Nb2Mo3N5 (P-6m2)

Nb2Mo3N5 was derived from W2Mo3N5 (P-6m2; itself made from MoN by substitution) by replacing W by Nb.

How was it computed?
PBEsol: plane-wave DFT (our DFT code), gave the structure
PET-MAD-S 1.6: machine-learned potential, relaxed for itself

Computing times, on virtual CPUs of a shared AMD EPYC server
Method | k-points | One run
PBEsol (our DFT code) | 12×12×2 | 29 s on 1 CPU
r2SCAN (our DFT code) | 12×12×2 | 48 s on 1 CPU
TM (VASP) | 12×12×2 | not given
HSE06 (our DFT code) | 11×11×2 | 59 s on 4 CPUs
HSE12s (our DFT code) | 11×11×2 | 2.3 min on 4 CPUs
PET-MAD-S 1.6 | n/a | under 1 s on 1 CPU
One run is the wall time to compute the 10-atom cell from scratch, at fixed geometry with those k-points, plus any analysis of its bands, orbitals and charges, which differs between methods.

The resistivity is only the part that phonons cause in a perfect, ordered crystal, by the Boltzmann equation with harmonic phonons and no thermal expansion. In tests, half of 74 compounds measured 1.1 to 2 times r2SCAN's value, or 1.2 to 2.1 times PBEsol's, in part from their defects. A quarter measured more, carbides often several times as much, and a few about a third less than was computed. With a mean free path under about 3 nm a real metal's resistivity begins to saturate. That is left out, and may be why PBEsol puts titanium's and vanadium's about 25% high. Vanadium's is 60% high in r2SCAN, which makes its coupling too strong. The mean over directions is the inverse of the mean conductivity, and is near a polycrystal's value.

Where are the atoms?
data_Nb2Mo3N5
_symmetry_space_group_name_H-M 'P-6m2'
_symmetry_Int_Tables_number 187
_cell_length_a 2.885
_cell_length_b 2.885
_cell_length_c 14.154
_cell_angle_alpha 90
_cell_angle_beta 90
_cell_angle_gamma 120
loop_
_atom_site_label
_atom_site_fract_x
_atom_site_fract_y
_atom_site_fract_z
N1 0.6667 0.3333 0.2967
N2 0.6667 0.3333 0.1007
N3 0.6667 0.3333 0.5
Mo1 0 0 0.1975
Mo2 0 0 0
Nb1 0 0 0.3982

What does the calculation predict?
Property | PBEsol | PET-MAD-S 1.6
Formation energy (eV/atom) | −0.819 | −0.789
Volume per atom (Å³) | 10.20 | 10.42
Resistivity from phonons at 300 K (mean over directions), in μΩ cm | 47.5 | n/a
Bulk modulus (GPa) | 361 | 255

It has no band gap in PBEsol, and the states at the Fermi level are mainly Mo d. It has none in HSE06 or HSE12s either. r2SCAN in our DFT code disagrees on the resistivity from phonons at 300 K (mean over directions), giving 66.9 μΩ cm.

What is known of its stability?
At 0 K, PBEsol finds no imaginary vibration in a supercell of 500 atoms.